Computed properties of HfTiNiSi3 (Amm2)

The starting structure is that of TiSi2 (Cmcm), with 1/4 of the Si replaced by Ni and 1/2 of the Ti replaced by Hf in one ordered arrangement.

How was it computed?
Structure relaxed by r2SCAN in our DFT code. Relaxed separately: the hybrid HSE06 (our DFT code) and PBEsol (our DFT code).

Computing times, on virtual CPUs of a shared AMD EPYC server
Method | k-points | One run
r2SCAN (our DFT code) | 9×10×9 | 1.8 min on 1 CPU
PBEsol (our DFT code) | 9×10×9 | 59 s on 1 CPU
SCAN (VASP) | 9×10×9 | not given
HSE12s (our DFT code) | 7×8×7 | 2.3 min on 4 CPUs
HSE06 (our DFT code) | 7×8×7 | 80 s on 4 CPUs
RPA@r2SCAN (VASP) | n/a | not given
PBEsol+DMFT (w2dynamics) | 10×10×10 | not given
One run is the wall time to compute the 6-atom cell from scratch, at fixed geometry with those k-points, plus any analysis of its bands, orbitals and charges, which differs between methods. The RPA's time for a cell covers about twenty starts of its program, on the primitive cell and several k-meshes, which count as one run. DMFT's k-points and times are for primitive cells, which can have fewer atoms, and one run covers its bands and all the iterations of its loop.

The properties listed below are for a state with no moment on Ni. HSE06 tends to make a metal's bands too wide and its moments too large, so a GGA is often nearer to measurement. The density of states is a broadened average over interpolated bands, and can be 20% or more from the value at the Fermi level itself.

Where are the atoms?
data_HfTiNiSi3
_symmetry_space_group_name_H-M 'Amm2'
_symmetry_Int_Tables_number 38
_cell_length_a 3.587
_cell_length_b 3.719
_cell_length_c 13.347
_cell_angle_alpha 90
_cell_angle_beta 90
_cell_angle_gamma 90
loop_
_atom_site_label
_atom_site_fract_x
_atom_site_fract_y
_atom_site_fract_z
Si1 0.5 0 0.5382
Si2 0.5 0 0.264
Si3 0 0 0.7645
Ti1 0.5 0 0.9061
Ni1 0 0 0.4273
Hf1 0 0 0.1

What does the calculation predict?
Property | Method and value
Formation energy (eV/atom) | r2SCAN gives −0.489, HSE06 gives −0.500, PBEsol gives −0.579
Volume per atom (Å³) | r2SCAN gives 14.84, HSE06 gives 14.86, PBEsol gives 14.57
Bulk modulus (GPa) | PBEsol gives 143
Density of states at E_F (states/eV per atom) | r2SCAN gives 0.67, HSE06 gives 0.50, PBEsol gives 0.72
Shear modulus (GPa) | PBEsol gives 59
Debye temperature from elasticity (K) | PBEsol gives 395

It has no band gap in r2SCAN, and the states at the Fermi level are mainly Ti d and Ni d. It has none in HSE12s or HSE06 either. Dynamical mean-field theory (PBEsol+DMFT in w2dynamics; U = 8.5 eV and J = 0.93 eV on Ni d; U = 3.7 eV and J = 0.57 eV on Ti d) describes the paramagnet at 600 K. Such results depend on U and J. The paramagnet is a Fermi liquid. It has a mass enhancement of 1.2 and no large unscreened d moment.

What is known of its stability?
At 0 K, r2SCAN finds no imaginary vibration at the zone centre, though the hybrid HSE12s in our DFT code finds it unstable, with imaginary vibration at the zone centre (down to 50i cm⁻¹). The RPA's numerical error is about 5 meV per atom in a crystal with a clear gap and 15 in one without, or at times three times that, so it doesn't resolve smaller differences. Its formation energies count from magnetic elements whose own energies can be 0.1 to 0.2 eV per atom off. In RPA@r2SCAN (VASP), at the r2SCAN geometry, this crystal's formation energy from the elements is −0.422 eV/atom.